Relaxed structures: HfTi2VO8

In HfTi2VO8, every Ti atom was replaced by Mo, Ta, W or Ir. Each began in the structure of HfTi2VO8, and the atoms and the lattice relaxed within its symmetry.

HfTa2VO8 (C222), spin-polarized, relaxed in PBEsol (VASP):
{"group": "C222", "cell": {"a": 5.583, "b": 9.865, "c": 5.587}, "sites": [["Hf", "2c", 0, 0.5, 0.5], ["O", "4g", 0, 0.2156, 0], ["O", "4h", 0, 0.2841, 0.5], ["O", "8l", 0.2495, 0.4517, 0.2497], ["Ta", "4k", 0.25, 0.25, 0.2426], ["V", "2a", 0, 0, 0]]}

HfW2VO8 (C222), unstable to distortion according to a learned potential, relaxed in PBEsol (VASP):
{"group": "C222", "cell": {"a": 5.583, "b": 8.553, "c": 5.596}, "sites": [["Hf", "2c", 0, 0.5, 0.5], ["O", "4g", 0, 0.2485, 0], ["O", "4h", 0, 0.2549, 0.5], ["O", "8l", 0.2435, 0.0101, 0.2441], ["V", "2a", 0, 0, 0], ["W", "4k", 0.25, 0.25, 0.2345]]}

HfIr2VO8 (C222), relaxed in PBEsol (VASP):
{"group": "C222", "cell": {"a": 5.491, "b": 9.667, "c": 5.495}, "sites": [["Hf", "2c", 0, 0.5, 0.5], ["Ir", "4k", 0.25, 0.25, 0.2462], ["O", "4g", 0, 0.199, 0], ["O", "4h", 0, 0.2848, 0.5], ["O", "8l", 0.2386, 0.0396, 0.2374], ["V", "2a", 0, 0, 0]]}

HfW2VO8 (C222), held on the lattice of HfTi2VO8, spin-polarized, relaxed in PBEsol (VASP):
{"group": "C222", "cell": {"a": 5.391, "b": 9.718, "c": 5.396}, "sites": [["Hf", "2c", 0, 0.5, 0.5], ["O", "4g", 0, 0.2298, 0], ["O", "4h", 0, 0.2785, 0.5], ["O", "8l", 0.2437, 0.0454, 0.2484], ["V", "2a", 0, 0, 0], ["W", "4k", 0.25, 0.25, 0.2429]]}
